Relaxed structures: TiTa5Pt2

In TiTa5Pt2, a fraction x of the Pt atoms was replaced by Ni. Every composition used one cell of 8 atoms with 2 of these sites, and the atoms and the lattice relaxed.

TiTa5Pt2 (P-4m2), relaxed in PBEsol (our DFT code):
{"group": "P-4m2", "cell": {"a": 5.127, "c": 5.073}, "sites": [["Pt", "2g", 0, 0.5, 0.2427], ["Ta", "1d", 0, 0, 0.5], ["Ta", "4k", 0.2501, 0.5, 0.7485], ["Ti", "1a", 0, 0, 0]]}

TiTa5Pt2 (P-4m2), relaxed in vdW-DF3-opt1 (Quantum ESPRESSO):
{"group": "P-4m2", "cell": {"a": 5.136, "c": 5.082}, "sites": [["Pt", "2g", 0, 0.5, 0.2418], ["Ta", "1d", 0, 0, 0.5], ["Ta", "4k", 0.2501, 0.5, 0.7481], ["Ti", "1a", 0, 0, 0]]}

TiTa5Pt2 (P-4m2), relaxed in AM05 (VASP):
{"group": "P-4m2", "cell": {"a": 5.12, "c": 5.064}, "sites": [["Pt", "2g", 0, 0.5, 0.2428], ["Ta", "1d", 0, 0, 0.5], ["Ta", "4k", 0.2501, 0.5, 0.7484], ["Ti", "1a", 0, 0, 0]]}

TiTa5Pt2 (P-4m2), relaxed in HSE12s (our DFT code):
{"group": "P-4m2", "cell": {"a": 5.145, "c": 5.103}, "sites": [["Pt", "2g", 0, 0.5, 0.2433], ["Ta", "1d", 0, 0, 0.5], ["Ta", "4k", 0.2501, 0.5, 0.7492], ["Ti", "1a", 0, 0, 0]]}

TiTa5Pt2 (P-4m2), relaxed in HSE06 (our DFT code):
{"group": "P-4m2", "cell": {"a": 5.149, "c": 5.103}, "sites": [["Pt", "2g", 0, 0.5, 0.2428], ["Ta", "1d", 0, 0, 0.5], ["Ta", "4k", 0.2501, 0.5, 0.7488], ["Ti", "1a", 0, 0, 0]]}

TiTa5Pt2 (P-4m2), relaxed in LDA (SIESTA):
{"group": "P-4m2", "cell": {"a": 5.088, "c": 5.033}, "sites": [["Pt", "2g", 0, 0.5, 0.2434], ["Ta", "1d", 0, 0, 0.5], ["Ta", "4k", 0.2501, 0.5, 0.7489], ["Ti", "1a", 0, 0, 0]]}

TiTa5NiPt (Pmm2), relaxed in PBEsol (our DFT code):
{"group": "Pmm2", "cell": {"a": 5.075, "b": 5.09, "c": 5.023}, "sites": [["Ni", "1b", 0, 0.5, 0.2456], ["Pt", "1c", 0.5, 0, 0.7563], ["Ta", "1a", 0, 0, 0.4975], ["Ta", "2f", 0.2487, 0.5, 0.7492], ["Ta", "2h", 0.5, 0.2517, 0.251], ["Ti", "1a", 0, 0, 0.0005]]}

TiTa5NiPt (Pmm2), relaxed in vdW-DF3-opt1 (Quantum ESPRESSO):
{"group": "Pmm2", "cell": {"a": 5.082, "b": 5.098, "c": 5.029}, "sites": [["Ni", "1b", 0, 0.5, 0.2446], ["Pt", "1c", 0.5, 0, 0.757], ["Ta", "1a", 0, 0, 0.4971], ["Ta", "2f", 0.2485, 0.5, 0.7492], ["Ta", "2h", 0.5, 0.2518, 0.2514], ["Ti", "1a", 0, 0, 0.0003]]}

TiTa5NiPt (Pmm2), relaxed in AM05 (VASP):
{"group": "Pmm2", "cell": {"a": 5.07, "b": 5.084, "c": 5.016}, "sites": [["Ni", "1b", 0, 0.5, 0.2459], ["Pt", "1c", 0.5, 0, 0.756], ["Ta", "1a", 0, 0, 0.4977], ["Ta", "2f", 0.2488, 0.5, 0.7491], ["Ta", "2h", 0.5, 0.2517, 0.2509], ["Ti", "1a", 0, 0, 0.0005]]}

TiTa5NiPt (Pmm2), relaxed in HSE12s (our DFT code):
{"group": "Pmm2", "cell": {"a": 5.096, "b": 5.111, "c": 5.05}, "sites": [["Ni", "1b", 0, 0.5, 0.2451], ["Pt", "1c", 0.5, 0, 0.7573], ["Ta", "1a", 0, 0, 0.4982], ["Ta", "2f", 0.249, 0.5, 0.7486], ["Ta", "2h", 0.5, 0.2515, 0.2508], ["Ti", "1a", 0, 0, 0.0007]]}

TiTa5NiPt (Pmm2), relaxed in HSE06 (our DFT code):
{"group": "Pmm2", "cell": {"a": 5.1, "b": 5.114, "c": 5.052}, "sites": [["Ni", "1b", 0, 0.5, 0.2447], ["Pt", "1c", 0.5, 0, 0.7573], ["Ta", "1a", 0, 0, 0.498], ["Ta", "2f", 0.2489, 0.5, 0.7486], ["Ta", "2h", 0.5, 0.2515, 0.251], ["Ti", "1a", 0, 0, 0.0007]]}

TiTa5NiPt (Pmm2), relaxed in LDA (SIESTA):
{"group": "Pmm2", "cell": {"a": 5.033, "b": 5.05, "c": 4.98}, "sites": [["Ni", "1b", 0, 0.5, 0.246], ["Pt", "1c", 0.5, 0, 0.7559], ["Ta", "1a", 0, 0, 0.4973], ["Ta", "2f", 0.2485, 0.5, 0.7493], ["Ta", "2h", 0.5, 0.2517, 0.2508], ["Ti", "1a", 0, 0, 0.0005]]}

TiTa5Ni2 (P-4m2), relaxed in PBEsol (our DFT code):
{"group": "P-4m2", "cell": {"a": 5.033, "c": 4.958}, "sites": [["Ni", "2g", 0, 0.5, 0.2451], ["Ta", "1d", 0, 0, 0.5], ["Ta", "4k", 0.2501, 0.5, 0.7493], ["Ti", "1a", 0, 0, 0]]}

TiTa5Ni2 (P-4m2), relaxed in vdW-DF3-opt1 (Quantum ESPRESSO):
{"group": "P-4m2", "cell": {"a": 5.038, "c": 4.961}, "sites": [["Ni", "2g", 0, 0.5, 0.2444], ["Ta", "1d", 0, 0, 0.5], ["Ta", "4k", 0.2501, 0.5, 0.7492], ["Ti", "1a", 0, 0, 0]]}

TiTa5Ni2 (P-4m2), relaxed in AM05 (VASP):
{"group": "P-4m2", "cell": {"a": 5.029, "c": 4.954}, "sites": [["Ni", "2g", 0, 0.5, 0.2453], ["Ta", "1d", 0, 0, 0.5], ["Ta", "4k", 0.2502, 0.5, 0.7492], ["Ti", "1a", 0, 0, 0]]}

TiTa5Ni2 (P-4m2), relaxed in HSE12s (our DFT code):
{"group": "P-4m2", "cell": {"a": 5.056, "c": 4.987}, "sites": [["Ni", "2g", 0, 0.5, 0.2427], ["Ta", "1d", 0, 0, 0.5], ["Ta", "4k", 0.2503, 0.5, 0.7488], ["Ti", "1a", 0, 0, 0]]}

TiTa5Ni2 (P-4m2), relaxed in HSE06 (our DFT code):
{"group": "P-4m2", "cell": {"a": 5.059, "c": 4.988}, "sites": [["Ni", "2g", 0, 0.5, 0.243], ["Ta", "1d", 0, 0, 0.5], ["Ta", "4k", 0.2502, 0.5, 0.7488], ["Ti", "1a", 0, 0, 0]]}
